Trigonal Na4Rh2HgSi from first principles

This crystal was derived from Li4Rh2HgSi (R3m; itself made from Li2RhGa by substitution) by replacing Li by Na.

How was it computed?
We optimised the atoms and lattice with plane-wave LDA in VASP, keeping the symmetry. For comparison we relaxed it with the machine-learned potential PET-OMAD-S.

Computing times, on virtual CPUs of a shared server
Method | k-points | One run
LDA (VASP) | 9×9×9 | 5.1 min on 1 CPU
r2SCAN (VASP) | 9×9×9 | 6 min on 4 CPUs
PET-OMAD-S | n/a | under 1 s on 1 CPU
One run is the wall time to compute the 8-atom cell from scratch, at fixed geometry with those k-points, plus any analysis of its bands, orbitals and charges, which differs between methods.

A machine-learned potential finds that this structure, once disturbed, distorts and gains at least 136 meV per atom. The density of states is a broadened average over interpolated bands, and can be 20% or more from the value at the Fermi level itself.

Where are the atoms?
The crystal is trigonal (R3m). Its primitive cell in extended XYZ format, in Å:
8
Lattice="2.2712 3.9338 0 4.5424 0 0 -2.2712 -1.3113 -7.5011" pbc="T T T"
Na 4.542 2.623 -1.925
Na 2.271 1.311 -0.804
Na 0 0 -5.521
Na 4.542 2.623 -4.749
Si 0 0 -2.758
Rh 0 0 -0.388
Rh 2.271 1.311 -3.479
Hg 2.271 1.311 -6.628

What is known of its stability?
At 0 K, PET-OMAD-S finds it unstable against strain. In LDA it is unstable against its elements.

What does the calculation predict?
Formation energy (eV/atom): LDA gives 0.043, PET-OMAD-S gives 0.089
Volume per atom (Å³): LDA gives 16.75, PET-OMAD-S gives 17.78
Density of states at E_F (states/eV per atom): LDA gives 0.41

It has no band gap in LDA.